Relaxed structures: Sn4Ge3Si3

A uniaxial stress strained Sn4Ge3Si3 along [001]. Positive strain is tensile. Indices refer to the conventional cell of the ordered crystal (Imm2). The atoms and the rest of the lattice relaxed, so that the only stress is the imposed one.

Sn4Ge3Si3 (Imm2), -1.5% uniaxial strain along [001], relaxed in PBE (VASP):
{"group": "Imm2", "cell": {"a": 4.264, "b": 4.286, "c": 29.867}, "sites": [["Ge", "2a", 0, 0, 0.891], ["Ge", "2b", 0, 0.5, 0.157], ["Ge", "2b", 0, 0.5, 0.3448], ["Si", "2a", 0, 0, 0.3015], ["Si", "2a", 0, 0, 0.7004], ["Si", "2b", 0, 0.5, 0.5535], ["Sn", "2a", 0, 0, 0.1042], ["Sn", "2a", 0, 0, 0.5037], ["Sn", "2b", 0, 0.5, 0.7508], ["Sn", "2b", 0, 0.5, 0.943]]}

Sn4Ge3Si3 (Imm2), -0.75% uniaxial strain along [001], relaxed in PBE (VASP):
{"group": "Imm2", "cell": {"a": 4.253, "b": 4.278, "c": 30.095}, "sites": [["Ge", "2a", 0, 0, 0.157], ["Ge", "2a", 0, 0, 0.3448], ["Ge", "2b", 0, 0.5, 0.891], ["Si", "2a", 0, 0, 0.5535], ["Si", "2b", 0, 0.5, 0.3015], ["Si", "2b", 0, 0.5, 0.7004], ["Sn", "2a", 0, 0, 0.7508], ["Sn", "2a", 0, 0, 0.943], ["Sn", "2b", 0, 0.5, 0.1042], ["Sn", "2b", 0, 0.5, 0.5037]]}

Sn4Ge3Si3 (Imm2), +0.75% uniaxial strain along [001], relaxed in PBE (VASP):
{"group": "Imm2", "cell": {"a": 4.232, "b": 4.261, "c": 30.549}, "sites": [["Ge", "2a", 0, 0, 0.8911], ["Ge", "2b", 0, 0.5, 0.157], ["Ge", "2b", 0, 0.5, 0.3448], ["Si", "2a", 0, 0, 0.3015], ["Si", "2a", 0, 0, 0.7004], ["Si", "2b", 0, 0.5, 0.5535], ["Sn", "2a", 0, 0, 0.1043], ["Sn", "2a", 0, 0, 0.5038], ["Sn", "2b", 0, 0.5, 0.7507], ["Sn", "2b", 0, 0.5, 0.943]]}

Sn4Ge3Si3 (Imm2), +1.5% uniaxial strain along [001], relaxed in PBE (VASP):
{"group": "Imm2", "cell": {"a": 4.221, "b": 4.254, "c": 30.777}, "sites": [["Ge", "2a", 0, 0, 0.8911], ["Ge", "2b", 0, 0.5, 0.1569], ["Ge", "2b", 0, 0.5, 0.3447], ["Si", "2a", 0, 0, 0.3014], ["Si", "2a", 0, 0, 0.7004], ["Si", "2b", 0, 0.5, 0.5535], ["Sn", "2a", 0, 0, 0.1043], ["Sn", "2a", 0, 0, 0.5039], ["Sn", "2b", 0, 0.5, 0.7507], ["Sn", "2b", 0, 0.5, 0.943]]}

Sn4Ge3Si3 (Imm2), +1.5% uniaxial strain along [001], other dimensions held, relaxed in PBE (VASP):
{"group": "Imm2", "cell": {"a": 4.242, "b": 4.269, "c": 30.777}, "sites": [["Ge", "2a", 0, 0, 0.1569], ["Ge", "2a", 0, 0, 0.3448], ["Ge", "2b", 0, 0.5, 0.8911], ["Si", "2a", 0, 0, 0.5535], ["Si", "2b", 0, 0.5, 0.3014], ["Si", "2b", 0, 0.5, 0.7004], ["Sn", "2a", 0, 0, 0.7507], ["Sn", "2a", 0, 0, 0.943], ["Sn", "2b", 0, 0.5, 0.1042], ["Sn", "2b", 0, 0.5, 0.5039]]}
